Relaxed structures: Ti

In pure Ti, every Ti atom was replaced by Fe or Co. Each began in the structure of Ti, and the atoms and the lattice relaxed within its symmetry.

Fe (Fm-3m), spin-polarized, not the ground state, relaxed in revPBE (Quantum ESPRESSO):
{"group": "Fm-3m", "cell": {"a": 3.518}, "sites": [["Fe", "4a", 0, 0, 0]]}
